Relaxed structures: AcGaF6

Films of AcGaF6 with (11-20) faces were cut to different thicknesses. Each has the bulk's composition, and bare surfaces. Indices refer to the conventional cell of the ordered crystal (R-3m). The in-plane lattice was held at the bulk's, and all atoms relaxed.

AcGaF6 (R-3m), relaxed in PBEsol:
{"group": "R-3m", "cell": {"a": 7.122, "c": 6.915}, "sites": [["Ac", "3b", 0, 0, 0.5], ["F", "18h", 0.0943, 0.5471, 0.8379], ["Ga", "3a", 0, 0, 0]]}

AcGaF6 (R-3m), relaxed in r2SCAN:
{"group": "R-3m", "cell": {"a": 7.143, "c": 6.942}, "sites": [["Ac", "3b", 0, 0, 0.5], ["F", "18h", 0.095, 0.5475, 0.8356], ["Ga", "3a", 0, 0, 0]]}

AcGaF6 (R-3m), relaxed in r2SCAN+D4:
{"group": "R-3m", "cell": {"a": 7.126, "c": 6.929}, "sites": [["Ac", "3b", 0, 0, 0.5], ["F", "18h", 0.0947, 0.5473, 0.8357], ["Ga", "3a", 0, 0, 0]]}

The (11-20) surface of AcGaF6 (R-3m), 3.6 Å film, relaxed in HSE06:
8
Lattice="4.7408 0.002 0 -1.3372 6.0692 0 0 0 15.5538" pbc="T T F"
F 3.059 2.048 6.514
F 0.345 4.023 6.514
Ac 2.37 0.001 7.777
F 0.408 1.399 7.777
Ga -0.669 3.035 7.777
F 2.996 4.672 7.777
F 3.059 2.048 9.04
F 0.345 4.023 9.04

The (11-20) surface of AcGaF6 (R-3m), 3.6 Å film, relaxed in PBEsol:
8
Lattice="4.7138 -0.0001 0 -1.3322 6.032 0 0 0 15.5538" pbc="T T F"
F 3.017 2.038 6.508
F 0.364 3.994 6.508
Ac 2.357 0 7.777
F 0.383 1.361 7.777
Ga -0.666 3.016 7.777
F 2.999 4.671 7.777
F 3.017 2.038 9.046
F 0.364 3.994 9.046

The (11-20) surface of AcGaF6 (R-3m), 3.6 Å film, relaxed in r2SCAN:
8
Lattice="4.729 0.0017 0 -1.3343 6.0537 0 0 0 15.5538" pbc="T T F"
F 3.023 2.072 6.514
F 0.372 3.983 6.514
Ac 2.365 0.001 7.777
F 0.366 1.37 7.777
Ga -0.667 3.027 7.777
F 3.029 4.685 7.777
F 3.023 2.072 9.04
F 0.372 3.983 9.04

The (11-20) surface of AcGaF6 (R-3m), 3.6 Å film, relaxed in r2SCAN+D4:
8
Lattice="4.7184 0.0021 0 -1.3307 6.0408 0 0 0 15.5538" pbc="T T F"
F 3.009 2.073 6.513
F 0.379 3.97 6.513
Ac 2.359 0.001 7.777
F 0.357 1.361 7.777
Ga -0.665 3.02 7.777
F 3.031 4.682 7.777
F 3.009 2.073 9.041
F 0.379 3.97 9.041

The (11-20) surface of AcGaF6 (R-3m), 7.1 Å film, relaxed in HSE06:
16
Lattice="4.7408 0.002 0 -1.3372 6.0692 0 0 0 19.1147" pbc="T T F"
F 2.922 2.03 6.487
F 0.481 4.041 6.487
Ga -0.669 3.035 7.54
F 0.272 1.365 7.637
F 3.132 4.706 7.637
Ac 2.37 0.001 7.96
F 2.946 2.354 8.996
F 0.457 3.717 8.996
F 1.126 0.683 10.118
F 2.278 5.388 10.118
Ac 1.702 3.036 11.155
F 3.8 1.671 11.478
F -0.397 4.4 11.478
Ga 0 0 11.575
F 1.15 1.006 12.628
F 2.254 5.065 12.628

The (11-20) surface of AcGaF6 (R-3m), 7.1 Å film, relaxed in PBEsol:
16
Lattice="4.7138 -0.0001 0 -1.3322 6.032 0 0 0 19.1147" pbc="T T F"
F 2.879 2.018 6.494
F 0.503 4.014 6.494
Ga -0.666 3.016 7.548
F 0.253 1.331 7.644
F 3.129 4.701 7.644
Ac 2.357 0 7.968
F 2.917 2.339 9.01
F 0.464 3.693 9.01
F 1.13 0.677 10.104
F 2.251 5.355 10.104
Ac 1.691 3.016 11.146
F 3.795 1.685 11.47
F -0.414 4.347 11.47
Ga 0 0 11.567
F 1.169 0.998 12.62
F 2.213 5.034 12.62

The (11-20) surface of AcGaF6 (R-3m), 7.1 Å film, relaxed in r2SCAN:
16
Lattice="4.729 0.0017 0 -1.3343 6.0537 0 0 0 19.1147" pbc="T T F"
F 2.889 2.059 6.496
F 0.505 3.996 6.496
F 0.238 1.344 7.648
Ga -0.667 3.027 7.558
F 3.157 4.711 7.648
Ac 2.365 0.001 7.951
F 2.931 2.36 9.009
F 0.463 3.695 9.009
F 1.131 0.668 10.106
F 2.264 5.387 10.106
Ac 1.697 3.028 11.163
F 3.824 1.685 11.466
F -0.429 4.371 11.466
Ga 0 0 11.557
F 1.173 0.969 12.619
F 2.222 5.086 12.619

The (11-20) surface of AcGaF6 (R-3m), 7.1 Å film, relaxed in r2SCAN+D4:
16
Lattice="4.7184 0.0021 0 -1.3307 6.0408 0 0 0 19.1147" pbc="T T F"
F 2.878 2.059 6.497
F 0.51 3.984 6.497
Ga -0.665 3.02 7.56
F 0.233 1.337 7.651
F 3.155 4.706 7.651
Ac 2.359 0.001 7.95
F 2.923 2.356 9.01
F 0.464 3.686 9.01
F 1.13 0.666 10.104
F 2.258 5.377 10.104
Ac 1.694 3.021 11.164
F 3.82 1.686 11.464
F -0.432 4.357 11.464
Ga 0 0 11.554
F 1.175 0.964 12.618
F 2.212 5.079 12.618

The (11-20) surface of AcGaF6 (R-3m), 10.7 Å film, relaxed in HSE06:
24
Lattice="4.7408 0.002 0 -1.3372 6.0692 0 0 0 22.6757" pbc="T T F"
F 2.928 2.059 6.488
F 0.476 4.012 6.488
F 0.249 1.341 7.64
Ga -0.669 3.035 7.599
F 3.154 4.73 7.64
Ac 2.37 0.001 7.865
F 2.93 2.357 9.007
F 0.474 3.714 9.007
F 1.216 0.68 10.071
F 2.188 5.391 10.071
Ga 0 0 11.338
F 4.017 1.734 11.338
Ac 1.702 3.036 11.338
F -0.613 4.337 11.338
F 1.216 0.68 12.605
F 2.188 5.391 12.605
F 2.93 2.357 13.669
F 0.474 3.714 13.669
Ac 2.37 0.001 14.81
F 0.249 1.341 15.036
F 3.154 4.73 15.036
Ga -0.669 3.035 15.077
F 2.928 2.059 16.188
F 0.476 4.012 16.188

The (11-20) surface of AcGaF6 (R-3m), 10.7 Å film, relaxed in PBEsol:
24
Lattice="4.7138 -0.0001 0 -1.3322 6.032 0 0 0 22.6757" pbc="T T F"
F 2.886 2.046 6.507
F 0.495 3.986 6.507
Ga -0.666 3.016 7.62
F 0.231 1.308 7.66
F 3.15 4.724 7.66
Ac 2.357 0 7.885
F 2.899 2.341 9.033
F 0.483 3.691 9.033
F 1.22 0.686 10.07
F 2.161 5.346 10.07
Ga 0 0 11.338
F 3.995 1.738 11.338
Ac 1.691 3.016 11.338
F -0.613 4.294 11.338
F 1.22 0.686 12.606
F 2.161 5.346 12.606
F 2.899 2.341 13.643
F 0.483 3.691 13.643
Ac 2.357 0 14.791
F 0.231 1.308 15.016
F 3.15 4.724 15.016
Ga -0.666 3.016 15.056
F 2.886 2.046 16.169
F 0.495 3.986 16.169

The (11-20) surface of AcGaF6 (R-3m), 10.7 Å film, relaxed in r2SCAN:
24
Lattice="4.729 0.0017 0 -1.3343 6.0537 0 0 0 22.6757" pbc="T T F"
F 2.897 2.086 6.507
F 0.497 3.97 6.507
Ga -0.667 3.027 7.624
F 0.219 1.323 7.662
F 3.176 4.733 7.662
Ac 2.365 0.001 7.871
F 2.914 2.363 9.029
F 0.481 3.692 9.029
F 1.216 0.671 10.068
F 2.179 5.384 10.068
Ga 0 0 11.338
F 4.008 1.731 11.338
Ac 1.697 3.028 11.338
F -0.614 4.324 11.338
F 1.216 0.671 12.607
F 2.179 5.384 12.607
F 2.914 2.363 13.646
F 0.481 3.692 13.646
Ac 2.365 0.001 14.805
F 0.219 1.323 15.013
F 3.176 4.733 15.013
Ga -0.667 3.027 15.052
F 2.897 2.086 16.169
F 0.497 3.97 16.169

The (11-20) surface of AcGaF6 (R-3m), 10.7 Å film, relaxed in r2SCAN+D4:
24
Lattice="4.7184 0.0021 0 -1.3307 6.0408 0 0 0 22.6757" pbc="T T F"
F 2.886 2.085 6.51
F 0.501 3.958 6.51
Ga -0.665 3.02 7.628
F 0.214 1.316 7.668
F 3.173 4.727 7.668
Ac 2.359 0.001 7.873
F 2.906 2.359 9.033
F 0.482 3.684 9.033
F 1.214 0.672 10.069
F 2.174 5.371 10.069
Ga 0 0 11.338
F 3.997 1.73 11.338
Ac 1.694 3.021 11.338
F -0.609 4.313 11.338
F 1.214 0.672 12.606
F 2.174 5.371 12.606
F 2.906 2.359 13.643
F 0.482 3.684 13.643
Ac 2.359 0.001 14.802
F 0.214 1.316 15.008
Ga -0.665 3.02 15.047
F 3.173 4.727 15.008
F 2.886 2.085 16.166
F 0.501 3.958 16.166
